Relaxed structures: Sc3HfCu2

One point defect at a time was put into Sc3HfCu2: Sc vacancy (8-fold site); Cu vacancy; Sc-on-Hf antisite. The perfect cell has 24 atoms. Its lattice was held, and the atoms relaxed.

Sc3HfCu2 (P4/mmm), relaxed in PBEsol:
{"group": "P4/mmm", "cell": {"a": 3.187, "c": 10.861}, "sites": [["Cu", "2h", 0.5, 0.5, 0.1478], ["Hf", "1d", 0.5, 0.5, 0.5], ["Sc", "1a", 0, 0, 0], ["Sc", "2g", 0, 0, 0.2988]]}

A neutral Sc vacancy (8-fold site) in Sc3HfCu2 (P4/mmm), 24-atom cell, relaxed in r2SCAN:
{"group": "I4/mmm", "cell": {"a": 6.435, "c": 22.06}, "sites": [["Cu", "16m", 0.2499, 0.2499, 0.0725], ["Hf", "8f", 0.25, 0.25, 0.25], ["Sc", "2b", 0, 0, 0.5], ["Sc", "4c", 0, 0.5, 0], ["Sc", "4e", 0, 0, 0.1456], ["Sc", "4e", 0, 0, 0.3548], ["Sc", "8g", 0, 0.5, 0.1487]]}

A neutral Sc vacancy (8-fold site) in Sc3HfCu2 (P4/mmm), 24-atom cell, relaxed in PBEsol:
{"group": "I4/mmm", "cell": {"a": 6.374, "c": 21.722}, "sites": [["Cu", "16m", 0.2442, 0.2442, 0.0714], ["Hf", "8f", 0.25, 0.25, 0.25], ["Sc", "2b", 0, 0, 0.5], ["Sc", "4c", 0, 0.5, 0], ["Sc", "4e", 0, 0, 0.1477], ["Sc", "4e", 0, 0, 0.3546], ["Sc", "8g", 0, 0.5, 0.1491]]}

A neutral Cu vacancy in Sc3HfCu2 (P4/mmm), 24-atom cell, relaxed in r2SCAN:
{"group": "I4mm", "cell": {"a": 6.435, "c": 22.06}, "sites": [["Cu", "2a", 0, 0, 0.1737], ["Cu", "2a", 0, 0, 0.6794], ["Cu", "2a", 0, 0, 0.822], ["Cu", "4b", 0, 0.5, 0.178], ["Cu", "4b", 0, 0.5, 0.3235], ["Hf", "2a", 0, 0, 0.5008], ["Hf", "2a", 0, 0, 0.9988], ["Hf", "4b", 0, 0.5, 0.4982], ["Sc", "8c", 0.2475, 0.2475, 0.2514], ["Sc", "8c", 0.249, 0.249, 0.3974], ["Sc", "8c", 0.2498, 0.2498, 0.1017]]}

A neutral Cu vacancy in Sc3HfCu2 (P4/mmm), 24-atom cell, relaxed in PBEsol:
{"group": "I4mm", "cell": {"a": 6.374, "c": 21.722}, "sites": [["Cu", "2a", 0, 0, 0.1733], ["Cu", "2a", 0, 0, 0.6797], ["Cu", "2a", 0, 0, 0.8224], ["Cu", "4b", 0, 0.5, 0.1776], ["Cu", "4b", 0, 0.5, 0.3239], ["Hf", "2a", 0, 0, 0.5005], ["Hf", "2a", 0, 0, 0.9987], ["Hf", "4b", 0, 0.5, 0.4986], ["Sc", "8c", 0.247, 0.247, 0.2514], ["Sc", "8c", 0.2485, 0.2485, 0.3983], ["Sc", "8c", 0.2498, 0.2498, 0.1007]]}

A neutral Sc-on-Hf antisite in Sc3HfCu2 (P4/mmm), 24-atom cell, relaxed in r2SCAN:
{"group": "I4/mmm", "cell": {"a": 6.435, "c": 22.06}, "sites": [["Cu", "4e", 0, 0, 0.1769], ["Cu", "4e", 0, 0, 0.3235], ["Cu", "8g", 0, 0.5, 0.1767], ["Hf", "2a", 0, 0, 0], ["Hf", "4c", 0, 0.5, 0], ["Sc", "2b", 0, 0, 0.5], ["Sc", "8f", 0.25, 0.25, 0.25], ["Sc", "16m", 0.248, 0.248, 0.1021]]}

A neutral Sc-on-Hf antisite in Sc3HfCu2 (P4/mmm), 24-atom cell, relaxed in PBEsol:
{"group": "I4/mmm", "cell": {"a": 6.374, "c": 21.722}, "sites": [["Cu", "4e", 0, 0, 0.1765], ["Cu", "4e", 0, 0, 0.324], ["Cu", "8g", 0, 0.5, 0.1763], ["Hf", "2a", 0, 0, 0], ["Hf", "4c", 0, 0.5, 0], ["Sc", "2b", 0, 0, 0.5], ["Sc", "8f", 0.25, 0.25, 0.25], ["Sc", "16m", 0.2481, 0.2481, 0.1011]]}
